InAuAl2O4 (P-6m2)

This crystal was derived from InCuGa2O4 (P-6m2; itself made from CuGaO2 by substitution) by replacing Ga by Al, then replacing Cu by Au.

VASP relaxed the cell in PBEsol, with PBE PAW potentials (O, Al, In_d, Au), a 520 eV cutoff, Gaussian smearing of 0.02 eV. A copy was also relaxed with the machine-learned potential MACE-MPA-0+D3(BJ).

Computing times, on virtual CPUs of a shared Intel Xeon server
Method | k-points | One run
PBEsol (VASP) | 9×9×2 | not given
r2SCAN (VASP) | 9×9×2 | not given
PBE0 (PySCF) | 5×5×1 | 2.4 h on 1 CPU
G0W0@PBE (VASP) | 4×4×1 | not given
MACE-MPA-0+D3(BJ) | n/a | under 1 s on 1 CPU
One run is the wall time to compute the 8-atom cell from scratch, at fixed geometry with those k-points, plus any analysis of its bands, orbitals and charges, which differs between methods.

Property | Method and value
Band gap (eV) | PBEsol gives 0.05
Formation energy (eV/atom) | PBEsol gives −2.117, MACE-MPA-0+D3(BJ) gives −2.167
Volume per atom (Å³) | PBEsol gives 11.41, MACE-MPA-0+D3(BJ) gives 11.77
Bulk modulus (GPa) | PBEsol gives 169, MACE-MPA-0+D3(BJ) gives 157
Shear modulus (GPa) | PBEsol gives 81, MACE-MPA-0+D3(BJ) gives 76
Debye temperature from elasticity (K) | PBEsol gives 476, MACE-MPA-0+D3(BJ) gives 461
Highest TO phonon at Γ (cm⁻¹) | PBEsol gives 710, MACE-MPA-0+D3(BJ) gives 654

The PBEsol gap is so narrow that the bands may be crossed or inverted.

At 0 K, PBEsol finds no imaginary vibration at the zone centre.

The crystal is hexagonal, P-6m2 (No. 187), with a = 2.899 Å, c = 12.535 Å. Its sites are O 2h (1/3, 2/3, 0.1671), 2i (2/3, 1/3, 0.3194); Au 1c (1/3, 2/3, 0); Al 2g (0, 0, 0.2425); In 1f (2/3, 1/3, 1/2). Al has 6 O at 1.92 to 1.93 Å.